Relaxed structures: Ba2PbBr3I3

The Pb and Ba atoms of Ba2PbBr3I3 were arranged in different patterns on the sites that they share. All patterns used one cell of 18 atoms with 6 of these sites, and the atoms and the lattice relaxed.

Ba2PbBr3I3 (P-62m), relaxed in HSE06 (VASP):
{"group": "P-62m", "cell": {"a": 8.614, "c": 5.015}, "sites": [["Ba", "2d", "1/3", "2/3", 0.5], ["Br", "3g", 0, 0.2482, 0.5], ["I", "3f", 0, 0.6003, 0], ["Pb", "1a", 0, 0, 0]]}

Ba2PbBr3I3 (P-62c), unstable to distortion according to a learned potential, relaxed in PBEsol (VASP):
{"group": "P-62c", "cell": {"a": 8.436, "c": 9.944}, "sites": [["Ba", "2a", 0, 0, 0], ["Ba", "2d", "1/3", "2/3", 0.75], ["Br", "6h", 0.0136, 0.7515, 0.25], ["I", "6g", 0, 0.415, 0], ["Pb", "2c", "1/3", "2/3", 0.25]]}

Ba2PbBr3I3 (P-62c), unstable to distortion according to a learned potential, relaxed in r2SCAN (VASP):
{"group": "P-62c", "cell": {"a": 8.582, "c": 10.189}, "sites": [["Ba", "2a", 0, 0, 0], ["Ba", "2d", "1/3", "2/3", 0.75], ["Br", "6h", 0.015, 0.7513, 0.25], ["I", "6g", 0, 0.4146, 0], ["Pb", "2c", "1/3", "2/3", 0.25]]}

Ba2PbBr3I3 (P3), relaxed in PBEsol (VASP):
{"group": "P3", "cell": {"a": 8.467, "c": 9.84}, "sites": [["Ba", "1a", 0, 0, 0.5009], ["Ba", "1b", "1/3", "2/3", 0.7504], ["Ba", "1c", "2/3", "1/3", 0.2485], ["Ba", "1c", "2/3", "1/3", 0.7501], ["Br", "3d", 0.0069, 0.7512, 0.2438], ["Br", "3d", 0.2521, 0.2484, 0.7583], ["I", "3d", 0.0066, 0.4194, 0.494], ["I", "3d", 0.0074, 0.4055, 0.0055], ["Pb", "1a", 0, 0, 0.0076], ["Pb", "1b", "1/3", "2/3", 0.2378]]}

Ba2PbBr3I3 (P3), relaxed in r2SCAN (VASP):
{"group": "P3", "cell": {"a": 8.626, "c": 10.083}, "sites": [["Ba", "1a", 0, 0, 0.5047], ["Ba", "1b", "1/3", "2/3", 0.7459], ["Ba", "1c", "2/3", "1/3", 0.2499], ["Ba", "1c", "2/3", "1/3", 0.7468], ["Br", "3d", 0.0067, 0.752, 0.244], ["Br", "3d", 0.2535, 0.2497, 0.7595], ["I", "3d", 0.0036, 0.4168, 0.4944], ["I", "3d", 0.0094, 0.4074, 0.0062], ["Pb", "1a", 0, 0, 0.0173], ["Pb", "1b", "1/3", "2/3", 0.2234]]}

Ba2PbBr3I3 (P-6), relaxed in HSE06 (VASP):
{"group": "P-6", "cell": {"a": 8.585, "c": 5.066}, "sites": [["Ba", "1c", "1/3", "2/3", 0], ["Ba", "1f", "2/3", "1/3", 0.5], ["Br", "3k", 0.0797, 0.6732, 0.5], ["I", "3j", 0.3197, 0.0742, 0], ["Pb", "1b", 0, 0, 0.5]]}

Ba2PbBr3I3 (P-6), relaxed in PBEsol (VASP):
{"group": "P-6", "cell": {"a": 8.456, "c": 4.946}, "sites": [["Ba", "1d", "1/3", "2/3", 0.5], ["Ba", "1e", "2/3", "1/3", 0], ["Br", "3k", 0.4088, 0.329, 0.5], ["I", "3j", 0.0733, 0.3178, 0], ["Pb", "1b", 0, 0, 0.5]]}

Ba2PbBr3I3 (P-6), relaxed in r2SCAN (VASP):
{"group": "P-6", "cell": {"a": 8.592, "c": 5.072}, "sites": [["Ba", "1d", "1/3", "2/3", 0.5], ["Ba", "1e", "2/3", "1/3", 0], ["Br", "3k", 0.4069, 0.326, 0.5], ["I", "3j", 0.0754, 0.3212, 0], ["Pb", "1b", 0, 0, 0.5]]}
